Computed properties of CaIn2PbI6 (R3)

This crystal was derived from CaIn2PbBr6 (R3) by replacing Br by I.

How was it computed?
We optimised the atoms and lattice with plane-wave r2SCAN in our DFT code, keeping the symmetry. For comparison we relaxed it with the hybrid HSE06 (our DFT code) and PBEsol (our DFT code).

Computing times, on virtual CPUs of a shared AMD EPYC server
Method | k-points | One run
r2SCAN (our DFT code) | 4×4×4 | 98 s on 1 CPU
PBEsol (our DFT code) | 4×4×4 | 57 s on 1 CPU
DD-r2SCANH (VASP) | 2×2×2 | not given
HSE06 (our DFT code) | 2×2×2 | 72 s on 1 CPU
One run is the wall time to compute the 10-atom cell from scratch, at fixed geometry with those k-points, plus any analysis of its bands, orbitals and charges, which differs between methods. One run of DD-r2SCANH (VASP) leaves out the run for its permittivity. Semilocal runs correct the energies, forces and stresses of HSE06 (our DFT code) for a coarse k-mesh, and a single run's time leaves them out.

Spin-orbit coupling is left out of the properties listed below, though the crystal holds I and Pb. The formation energy's elemental references include the I2 molecule. The HSE06 k-mesh is coarse, which can put its gap about 0.05 eV off.

Where are the atoms?
The crystal is trigonal (R3). Its primitive cell in extended XYZ format, in Å:
10
Lattice="-7.2133 -2.4546 4.2515 -7.2133 4.9093 0 -7.2133 -2.4546 -4.2515" pbc="T T T"
Ca -21.598 0 0
I -8.785 -1.991 -1.619
I -8.785 2.397 -0.915
I -8.785 -0.407 2.534
I -12.435 2.113 1.785
I -12.435 -2.603 0.937
I -12.435 0.489 -2.723
In -17.219 0 0
In -6.441 0 0
Pb -10.794 0 0

What does the calculation predict?
Property | r2SCAN | HSE06 | PBEsol
Band gap (eV) | 2.84 | 3.16 | 2.24
Formation energy (eV/atom) | −1.103 | −1.015 | −0.981
Volume per atom (Å³) | 45.17 | 45.72 | 42.82
Mean static permittivity | 15.5 | n/a | n/a
Bulk modulus (GPa) | n/a | 15 | 18

In r2SCAN the gap is indirect; the valence edge is mainly I p and In s.

What is known of its stability?
At 0 K, r2SCAN finds no imaginary vibration at the zone centre, though PBEsol finds a vibration that is very soft or unstable.